Relaxed structures: NiAl2

In NiAl2, one Al atom in 20 (10-fold site) was replaced by Si, Zn or In. All runs used one cell of 30 atoms, in which the atoms and the lattice relaxed.

NiAl2 (I4/mmm), relaxed in r2SCAN:
{"group": "I4/mmm", "cell": {"a": 3.998, "c": 11.184}, "sites": [["Al", "4c", 0, 0.5, 0], ["Al", "4d", 0, 0.5, 0.25], ["Ni", "4e", 0, 0, 0.118]]}

NiAl2 (I4/mmm), relaxed in PBEsol:
{"group": "I4/mmm", "cell": {"a": 3.992, "c": 11.176}, "sites": [["Al", "4c", 0, 0.5, 0], ["Al", "4d", 0, 0.5, 0.25], ["Ni", "4e", 0, 0, 0.1183]]}

NiAl2 (I4/mmm), relaxed in r2SCAN+SOC:
{"group": "I4/mmm", "cell": {"a": 3.998, "c": 11.185}, "sites": [["Al", "4c", 0, 0.5, 0], ["Al", "4d", 0, 0.5, 0.25], ["Ni", "4e", 0, 0, 0.118]]}

NiAl2 (I4/mmm), relaxed in HSE06:
{"group": "I4/mmm", "cell": {"a": 3.984, "c": 11.247}, "sites": [["Al", "4c", 0, 0.5, 0], ["Al", "4d", 0, 0.5, 0.25], ["Ni", "4e", 0, 0, 0.1178]]}

NiAl2 (I4/mmm), relaxed in HSE12:
{"group": "I4/mmm", "cell": {"a": 3.973, "c": 11.249}, "sites": [["Al", "4c", 0, 0.5, 0], ["Al", "4d", 0, 0.5, 0.25], ["Ni", "4e", 0, 0, 0.1175]]}

Si substituting for Al (10-fold site) in NiAl2 (I4/mmm), 1 in 20, relaxed in r2SCAN:
{"group": "I-4", "cell": {"a": 8.92, "c": 11.134}, "sites": [["Al", "2c", 0, 0.5, 0.25], ["Al", "4f", 0, 0.5, 0.0002], ["Al", "8g", 0.0998, 0.7997, 0.2497], ["Al", "8g", 0.1, 0.7999, 0.7495], ["Al", "8g", 0.1002, 0.8, 0.9997], ["Al", "8g", 0.1009, 0.8017, 0.498], ["Ni", "4e", 0, 0, 0.1184], ["Ni", "8g", 0.0967, 0.306, 0.6217], ["Ni", "8g", 0.1, 0.2996, 0.3827], ["Si", "2d", 0, 0.5, 0.75]]}

Si substituting for Al (10-fold site) in NiAl2 (I4/mmm), 1 in 20, relaxed in PBEsol:
{"group": "I-4", "cell": {"a": 8.907, "c": 11.127}, "sites": [["Al", "2c", 0, 0.5, 0.25], ["Al", "4f", 0, 0.5, 0.0003], ["Al", "8g", 0.1, 0.7997, 0.2497], ["Al", "8g", 0.1, 0.7999, 0.7495], ["Al", "8g", 0.1001, 0.8, 0.9997], ["Al", "8g", 0.101, 0.8014, 0.498], ["Ni", "4e", 0, 0, 0.1187], ["Ni", "8g", 0.0967, 0.306, 0.6219], ["Ni", "8g", 0.1, 0.2996, 0.3825], ["Si", "2d", 0, 0.5, 0.75]]}

Si substituting for Al (10-fold site) in NiAl2 (I4/mmm), 1 in 20, relaxed in r2SCAN+SOC:
{"group": "I-4", "cell": {"a": 8.92, "c": 11.135}, "sites": [["Al", "2c", 0, 0.5, 0.25], ["Al", "4f", 0, 0.5, 0.0002], ["Al", "8g", 0.0998, 0.7997, 0.2497], ["Al", "8g", 0.0999, 0.7999, 0.7495], ["Al", "8g", 0.1003, 0.8001, 0.9997], ["Al", "8g", 0.1009, 0.8017, 0.498], ["Ni", "4e", 0, 0, 0.1184], ["Ni", "8g", 0.0967, 0.306, 0.6217], ["Ni", "8g", 0.1, 0.2996, 0.3828], ["Si", "2d", 0, 0.5, 0.75]]}

Si substituting for Al (10-fold site) in NiAl2 (I4/mmm), 1 in 20, relaxed in HSE06:
{"group": "I-4", "cell": {"a": 8.889, "c": 11.195}, "sites": [["Al", "2c", 0, 0.5, 0.25], ["Al", "4f", 0, 0.5, 0.0004], ["Al", "8g", 0.0995, 0.7996, 0.2496], ["Al", "8g", 0.0997, 0.7993, 0.7495], ["Al", "8g", 0.1001, 0.8003, 0.9997], ["Al", "8g", 0.1012, 0.8015, 0.4975], ["Ni", "4e", 0, 0, 0.1185], ["Ni", "8g", 0.0964, 0.3063, 0.6215], ["Ni", "8g", 0.1004, 0.2995, 0.3829], ["Si", "2d", 0, 0.5, 0.75]]}

Zn substituting for Al (10-fold site) in NiAl2 (I4/mmm), 1 in 20, relaxed in r2SCAN:
{"group": "I-4", "cell": {"a": 8.938, "c": 11.185}, "sites": [["Al", "2c", 0, 0.5, 0.25], ["Al", "4f", 0, 0.5, 0.5024], ["Al", "8g", 0.0992, 0.7999, 0.2502], ["Al", "8g", 0.0992, 0.7975, 0.7501], ["Al", "8g", 0.0997, 0.7996, 0.5005], ["Al", "8g", 0.1003, 0.8005, 0.0002], ["Ni", "4e", 0, 0, 0.1184], ["Ni", "8g", 0.1002, 0.3005, 0.3818], ["Ni", "8g", 0.1018, 0.2969, 0.6168], ["Zn", "2d", 0, 0.5, 0.75]]}

Zn substituting for Al (10-fold site) in NiAl2 (I4/mmm), 1 in 20, relaxed in PBEsol:
{"group": "I-4", "cell": {"a": 8.923, "c": 11.174}, "sites": [["Al", "2c", 0, 0.5, 0.25], ["Al", "4f", 0, 0.5, 0.5029], ["Al", "8g", 0.0988, 0.7999, 0.2502], ["Al", "8g", 0.099, 0.7968, 0.75], ["Al", "8g", 0.0995, 0.7997, 0.5005], ["Al", "8g", 0.1005, 0.8007, 0.0002], ["Ni", "4e", 0, 0, 0.1188], ["Ni", "8g", 0.1003, 0.3006, 0.3816], ["Ni", "8g", 0.1018, 0.297, 0.6171], ["Zn", "2d", 0, 0.5, 0.75]]}

Zn substituting for Al (10-fold site) in NiAl2 (I4/mmm), 1 in 20, relaxed in r2SCAN+SOC:
{"group": "I-4", "cell": {"a": 8.938, "c": 11.185}, "sites": [["Al", "2c", 0, 0.5, 0.25], ["Al", "4f", 0, 0.5, 0.5025], ["Al", "8g", 0.0991, 0.7999, 0.2502], ["Al", "8g", 0.0992, 0.7975, 0.7501], ["Al", "8g", 0.0997, 0.7996, 0.5005], ["Al", "8g", 0.1003, 0.8005, 0.0002], ["Ni", "4e", 0, 0, 0.1184], ["Ni", "8g", 0.1002, 0.3006, 0.3818], ["Ni", "8g", 0.1018, 0.2969, 0.6168], ["Zn", "2d", 0, 0.5, 0.75]]}

Zn substituting for Al (10-fold site) in NiAl2 (I4/mmm), 1 in 20, relaxed in HSE06:
{"group": "I-4", "cell": {"a": 8.921, "c": 11.231}, "sites": [["Al", "2c", 0, 0.5, 0.25], ["Al", "4f", 0, 0.5, 0.5021], ["Al", "8g", 0.0992, 0.7977, 0.7502], ["Al", "8g", 0.0992, 0.7997, 0.2503], ["Al", "8g", 0.0994, 0.7996, 0.5008], ["Al", "8g", 0.1006, 0.8006, 0.0003], ["Ni", "4e", 0, 0, 0.1182], ["Ni", "8g", 0.1001, 0.3005, 0.3819], ["Ni", "8g", 0.1024, 0.2962, 0.6162], ["Zn", "2d", 0, 0.5, 0.75]]}

In substituting for Al (10-fold site) in NiAl2 (I4/mmm), 1 in 20, relaxed in r2SCAN:
{"group": "I-4", "cell": {"a": 8.983, "c": 11.252}, "sites": [["Al", "2c", 0, 0.5, 0.25], ["Al", "4f", 0, 0.5, 0.0043], ["Al", "8g", 0.0987, 0.7992, 0.5012], ["Al", "8g", 0.1011, 0.8011, 0.0008], ["Al", "8g", 0.1013, 0.7991, 0.2504], ["Al", "8g", 0.1014, 0.8061, 0.7506], ["In", "2d", 0, 0.5, 0.75], ["Ni", "4e", 0, 0, 0.1176], ["Ni", "8g", 0.1005, 0.2998, 0.3814], ["Ni", "8g", 0.1036, 0.2944, 0.6141]]}

In substituting for Al (10-fold site) in NiAl2 (I4/mmm), 1 in 20, relaxed in PBEsol:
{"group": "I-4", "cell": {"a": 8.966, "c": 11.241}, "sites": [["Al", "2c", 0, 0.5, 0.25], ["Al", "4f", 0, 0.5, 0.0038], ["Al", "8g", 0.0987, 0.7993, 0.5012], ["Al", "8g", 0.101, 0.7991, 0.2504], ["Al", "8g", 0.1012, 0.8055, 0.7505], ["Al", "8g", 0.1013, 0.8012, 0.0008], ["In", "2d", 0, 0.5, 0.75], ["Ni", "4e", 0, 0, 0.1179], ["Ni", "8g", 0.1005, 0.2999, 0.3812], ["Ni", "8g", 0.1036, 0.2944, 0.6145]]}

In substituting for Al (10-fold site) in NiAl2 (I4/mmm), 1 in 20, relaxed in r2SCAN+SOC:
{"group": "I-4", "cell": {"a": 8.983, "c": 11.253}, "sites": [["Al", "2c", 0, 0.5, 0.25], ["Al", "4f", 0, 0.5, 0.0043], ["Al", "8g", 0.0988, 0.7992, 0.5012], ["Al", "8g", 0.101, 0.801, 0.0008], ["Al", "8g", 0.1013, 0.7991, 0.2504], ["Al", "8g", 0.1014, 0.8061, 0.7506], ["In", "2d", 0, 0.5, 0.75], ["Ni", "4e", 0, 0, 0.1176], ["Ni", "8g", 0.1005, 0.2998, 0.3814], ["Ni", "8g", 0.1036, 0.2944, 0.6141]]}

In substituting for Al (10-fold site) in NiAl2 (I4/mmm), 1 in 20, relaxed in HSE06:
{"group": "I-4", "cell": {"a": 8.95, "c": 11.318}, "sites": [["Al", "2c", 0, 0.5, 0.25], ["Al", "4f", 0, 0.5, 0.0042], ["Al", "8g", 0.0986, 0.7994, 0.5013], ["Al", "8g", 0.1014, 0.8063, 0.7506], ["Al", "8g", 0.1015, 0.8012, 0.0009], ["Al", "8g", 0.1016, 0.7989, 0.2504], ["In", "2d", 0, 0.5, 0.75], ["Ni", "4e", 0, 0, 0.1174], ["Ni", "8g", 0.1004, 0.2999, 0.3815], ["Ni", "8g", 0.1038, 0.2941, 0.6138]]}

In substituting for Al (10-fold site) in NiAl2 (I4/mmm), 1 in 20, relaxed in HSE12:
{"group": "I-4", "cell": {"a": 8.927, "c": 11.315}, "sites": [["Al", "2c", 0, 0.5, 0.25], ["Al", "4f", 0, 0.5, 0.0043], ["Al", "8g", 0.0986, 0.7995, 0.5014], ["Al", "8g", 0.1013, 0.8063, 0.7506], ["Al", "8g", 0.1016, 0.8012, 0.0009], ["Al", "8g", 0.1017, 0.7989, 0.2504], ["In", "2d", 0, 0.5, 0.75], ["Ni", "4e", 0, 0, 0.1172], ["Ni", "8g", 0.1004, 0.2999, 0.3817], ["Ni", "8g", 0.1038, 0.2941, 0.6136]]}
